Relaxed structures: BaPbTi2O6

In BaPbTi2O6, every Pb atom was replaced by Ca or Sr. Each began in the structure of BaPbTi2O6, and the atoms and the lattice relaxed within its symmetry.

BaCaTi2O6 (Fm-3m), held on the lattice of BaPbTi2O6, relaxed in PBEsol (GPAW):
{"group": "Fm-3m", "cell": {"a": 7.906}, "sites": [["Ba", "4a", 0, 0, 0], ["Ca", "4b", 0, 0, 0.5], ["O", "24d", 0, 0.25, 0.25], ["Ti", "8c", 0.25, 0.25, 0.25]]}
